Relaxed structures: SnSi3C2Ge2

One point defect at a time was put into SnSi3C2Ge2: Ge vacancy (3-fold site); Si-on-Ge antisite (3-fold site). The perfect cell has 32 atoms. Its lattice was held, and the atoms relaxed.

SnSi3C2Ge2 (P3m1), relaxed in PBE (VASP):
{"group": "P3m1", "cell": {"a": 3.643, "c": 12.074}, "sites": [["C", "1a", 0, 0, 0.4626], ["C", "1b", "1/3", "2/3", 0.2619], ["Ge", "1a", 0, 0, 0.0208], ["Ge", "1c", "2/3", "1/3", 0.7448], ["Si", "1a", 0, 0, 0.3074], ["Si", "1a", 0, 0, 0.8235], ["Si", "1b", "1/3", "2/3", 0.1031], ["Sn", "1c", "2/3", "1/3", 0.524]]}

A neutral Ge vacancy (3-fold site) in SnSi3C2Ge2 (P3m1), 32-atom cell, relaxed in PBE (VASP):
{"group": "P3m1", "cell": {"a": 7.286, "c": 12.074}, "sites": [["C", "1b", "1/3", "2/3", 0.5352], ["C", "1c", "2/3", "1/3", 0.742], ["C", "3d", 0.1658, 0.3317, 0.737], ["C", "3d", 0.3316, 0.1658, 0.5352], ["Ge", "1b", "1/3", "2/3", 0.982], ["Ge", "3d", 0.3309, 0.1654, 0.9904], ["Ge", "3d", 0.5074, 0.0148, 0.2506], ["Si", "1b", "1/3", "2/3", 0.1801], ["Si", "1b", "1/3", "2/3", 0.6885], ["Si", "1c", "2/3", "1/3", 0.8999], ["Si", "3d", 0.1638, 0.3276, 0.8939], ["Si", "3d", 0.2434, 0.1217, 0.1883], ["Si", "3d", 0.3301, 0.165, 0.6882], ["Sn", "1a", 0, 0, 0.4537], ["Sn", "3d", 0.5008, 0.0017, 0.4736]]}

A neutral Si-on-Ge antisite (3-fold site) in SnSi3C2Ge2 (P3m1), 32-atom cell, relaxed in PBE (VASP):
{"group": "P3m1", "cell": {"a": 7.286, "c": 12.074}, "sites": [["C", "1b", "1/3", "2/3", 0.5376], ["C", "1c", "2/3", "1/3", 0.7383], ["C", "3d", 0.1663, 0.3327, 0.7382], ["C", "3d", 0.3326, 0.1663, 0.5369], ["Ge", "1b", "1/3", "2/3", 0.9789], ["Ge", "3d", 0.0002, 0.5001, 0.2554], ["Ge", "3d", 0.3331, 0.1666, 0.9798], ["Si", "1a", 0, 0, 0.2535], ["Si", "1b", "1/3", "2/3", 0.1764], ["Si", "1b", "1/3", "2/3", 0.6927], ["Si", "1c", "2/3", "1/3", 0.8975], ["Si", "3d", 0.1665, 0.3329, 0.8971], ["Si", "3d", 0.3295, 0.1647, 0.1777], ["Si", "3d", 0.3323, 0.1662, 0.6923], ["Sn", "1a", 0, 0, 0.4731], ["Sn", "3d", 0.0001, 0.5001, 0.476]]}
